Monoclinic CrRu3Pt2 from first principles

CrRu3Pt2 was derived from CrIr5 (P-62m) by replacing Ir by Ru, then replacing 40% of the Ru by Pt in an ordered pattern.

How was it computed?
r2SCAN: meta-GGA DFT (VASP), gave the structure
PET-OMat-S: machine-learned potential, relaxed for itself

Computing times, on virtual CPUs of a shared Intel Xeon server
Method | k-points | One run
r2SCAN (VASP) | 9×9×9 | not given
r2SCAN (GPAW) | 9×9×9 | 6.9 min on 8 CPUs
PET-OMat-S | n/a | under 1 s on 1 CPU
One run is the wall time to compute the 6-atom cell from scratch, at fixed geometry with those k-points, plus any analysis of its bands, orbitals and charges, which differs between methods.

The properties listed below are for a state with no moment on Cr. The density of states is a broadened average over interpolated bands, and can be 20% or more from the value at the Fermi level itself.

What does the calculation predict?
Property | Method and value
Formation energy (eV/atom) | r2SCAN gives 0.001, PET-OMat-S gives −0.050
Volume per atom (Å³) | r2SCAN gives 13.74, PET-OMat-S gives 13.97
Bulk modulus (GPa) | PET-OMat-S gives 276
Density of states within 0.4 eV of E_F (states/eV per atom) | r2SCAN gives 0.91

It has no band gap in r2SCAN, and the states at the Fermi level are mainly Ru d, Cr d and Pt d.

What is known of its stability?
At 0 K, PET-OMat-S finds no imaginary vibration in a supercell of 48 atoms.

Where are the atoms?
data_CrRu3Pt2
_symmetry_space_group_name_H-M 'Pm'
_symmetry_Int_Tables_number 6
_cell_length_a 4.696
_cell_length_b 4.304
_cell_length_c 4.707
_cell_angle_alpha 90
_cell_angle_beta 119.91
_cell_angle_gamma 90
loop_
_atom_site_label
_atom_site_fract_x
_atom_site_fract_y
_atom_site_fract_z
Cr1 0.9912 0 0.991
Ru1 0.3347 0 0.6734
Pt1 0.6728 0 0.335
Ru2 0.0075 0.5 0.677
Pt2 0.3253 0.5 0.3306
Ru3 0.6685 0.5 0.9929